Relaxed structures: CoNi4

Films of CoNi4 with (001) faces were cut to different thicknesses. Each has the bulk's composition, and bare surfaces. The in-plane lattice was held at the bulk's, and all atoms relaxed.

CoNi4 (I4/m), spin-polarized, relaxed in r2SCAN+rVV10:
{"group": "I4/m", "cell": {"a": 5.477, "c": 3.479}, "sites": [["Co", "2a", 0, 0, 0], ["Ni", "8h", 0.1022, 0.7009, 0.5]]}

The (001) surface of CoNi4 (I4/m), 3.5 Å film, spin-polarized, relaxed in r2SCAN:
10
Lattice="5.4946 0 0 0 5.4946 0 0 0 14.7287" pbc="T T F"
Co 2.747 2.747 6.531
Ni 1.646 0.547 6.558
Ni 4.948 1.646 6.558
Ni 0.547 3.849 6.558
Ni 3.849 4.948 6.558
Co 0 0 8.198
Ni 3.294 1.101 8.171
Ni 1.101 2.201 8.171
Ni 4.393 3.294 8.171
Ni 2.201 4.393 8.171

The (001) surface of CoNi4 (I4/m), 3.5 Å film, spin-polarized, relaxed in PBEsol:
10
Lattice="5.4805 0 0 0 5.4805 0 0 0 14.7287" pbc="T T F"
Ni 1.648 0.559 6.551
Ni 4.922 1.648 6.551
Co 2.74 2.74 6.607
Ni 0.559 3.833 6.551
Ni 3.833 4.922 6.551
Co 0 0 8.122
Ni 3.299 1.092 8.178
Ni 1.092 2.182 8.178
Ni 4.388 3.299 8.178
Ni 2.182 4.388 8.178

The (001) surface of CoNi4 (I4/m), 3.5 Å film, spin-polarized, relaxed in r2SCAN+rVV10:
10
Lattice="5.4766 0 0 0 5.4766 0 0 0 14.7287" pbc="T T F"
Co 2.738 2.738 6.529
Ni 1.64 0.543 6.557
Ni 4.933 1.64 6.557
Ni 0.543 3.837 6.557
Ni 3.837 4.933 6.557
Co 0 0 8.2
Ni 3.282 1.098 8.172
Ni 1.098 2.195 8.172
Ni 4.378 3.282 8.172
Ni 2.195 4.378 8.172

The (001) surface of CoNi4 (I4/m), 5.2 Å film, spin-polarized, relaxed in r2SCAN:
15
Lattice="5.4946 0 0 0 5.4946 0 0 0 16.4575" pbc="T T F"
Ni 1.649 0.546 6.542
Ni 4.949 1.649 6.542
Co 2.747 2.747 6.485
Ni 0.546 3.845 6.542
Ni 3.845 4.949 6.542
Co 0 0 8.229
Ni 3.304 1.108 8.229
Ni 1.108 2.191 8.229
Ni 4.386 3.304 8.229
Ni 2.191 4.386 8.229
Ni 1.649 0.546 9.916
Ni 4.949 1.649 9.916
Ni 0.546 3.845 9.916
Ni 3.845 4.949 9.916
Co 2.747 2.747 9.972

The (001) surface of CoNi4 (I4/m), 5.2 Å film, spin-polarized, relaxed in PBEsol:
15
Lattice="5.4805 0 0 0 5.4805 0 0 0 16.4575" pbc="T T F"
Ni 1.645 0.559 6.545
Ni 4.922 1.645 6.545
Co 2.74 2.74 6.55
Ni 0.559 3.835 6.545
Ni 3.835 4.922 6.545
Co 0 0 8.229
Ni 3.285 1.105 8.229
Ni 1.105 2.196 8.229
Ni 4.376 3.285 8.229
Ni 2.196 4.376 8.229
Ni 1.645 0.559 9.913
Ni 4.922 1.645 9.913
Co 2.74 2.74 9.908
Ni 0.559 3.835 9.913
Ni 3.835 4.922 9.913

The (001) surface of CoNi4 (I4/m), 5.2 Å film, spin-polarized, relaxed in r2SCAN+rVV10:
15
Lattice="5.4766 0 0 0 5.4766 0 0 0 16.4575" pbc="T T F"
Ni 1.644 0.544 6.542
Ni 4.933 1.644 6.542
Co 2.738 2.738 6.486
Ni 0.544 3.833 6.542
Ni 3.833 4.933 6.542
Co 0 0 8.229
Ni 3.293 1.105 8.229
Ni 1.105 2.184 8.229
Ni 4.372 3.293 8.229
Ni 2.184 4.372 8.229
Ni 1.644 0.544 9.915
Ni 4.933 1.644 9.915
Ni 0.544 3.833 9.915
Ni 3.833 4.933 9.915
Co 2.738 2.738 9.972

The (001) surface of CoNi4 (I4/m), 6.9 Å film, spin-polarized, relaxed in r2SCAN:
20
Lattice="5.4946 0 0 0 5.4946 0 0 0 18.1862" pbc="T T F"
Ni 1.646 0.555 6.53
Ni 4.94 1.646 6.53
Co 2.747 2.747 6.494
Ni 0.555 3.849 6.53
Ni 3.849 4.94 6.53
Co 0 0 8.179
Ni 3.3 1.106 8.204
Ni 1.106 2.194 8.204
Ni 4.388 3.3 8.204
Ni 2.194 4.388 8.204
Ni 1.641 0.553 9.982
Ni 4.942 1.641 9.982
Co 2.747 2.747 10.007
Ni 0.553 3.854 9.982
Ni 3.854 4.942 9.982
Co 0 0 11.693
Ni 3.302 1.101 11.657
Ni 1.101 2.193 11.657
Ni 4.393 3.302 11.657
Ni 2.193 4.393 11.657

The (001) surface of CoNi4 (I4/m), 6.9 Å film, spin-polarized, relaxed in PBEsol:
20
Lattice="5.4805 0 0 0 5.4805 0 0 0 18.1862" pbc="T T F"
Ni 1.65 0.563 6.543
Ni 4.917 1.65 6.543
Ni 0.563 3.831 6.543
Ni 3.831 4.917 6.543
Co 2.74 2.74 6.563
Co 0 0 8.176
Ni 3.288 1.106 8.218
Ni 1.106 2.193 8.218
Ni 4.374 3.288 8.218
Ni 2.193 4.374 8.218
Ni 1.634 0.548 9.968
Ni 4.933 1.634 9.968
Co 2.74 2.74 10.011
Ni 0.548 3.846 9.968
Ni 3.846 4.933 9.968
Co 0 0 11.623
Ni 3.303 1.091 11.643
Ni 1.091 2.177 11.643
Ni 4.39 3.303 11.643
Ni 2.177 4.39 11.643

The (001) surface of CoNi4 (I4/m), 6.9 Å film, spin-polarized, relaxed in r2SCAN+rVV10:
20
Lattice="5.4766 0 0 0 5.4766 0 0 0 18.1862" pbc="T T F"
Ni 1.641 0.552 6.532
Ni 4.924 1.641 6.532
Co 2.738 2.738 6.496
Ni 0.552 3.835 6.532
Ni 3.835 4.924 6.532
Co 0 0 8.182
Ni 3.29 1.103 8.207
Ni 1.103 2.187 8.207
Ni 4.374 3.29 8.207
Ni 2.187 4.374 8.207
Ni 1.635 0.551 9.979
Ni 4.925 1.635 9.979
Co 2.738 2.738 10.004
Ni 0.551 3.841 9.979
Ni 3.841 4.925 9.979
Co 0 0 11.69
Ni 3.291 1.097 11.654
Ni 1.097 2.186 11.654
Ni 4.38 3.291 11.654
Ni 2.186 4.38 11.654
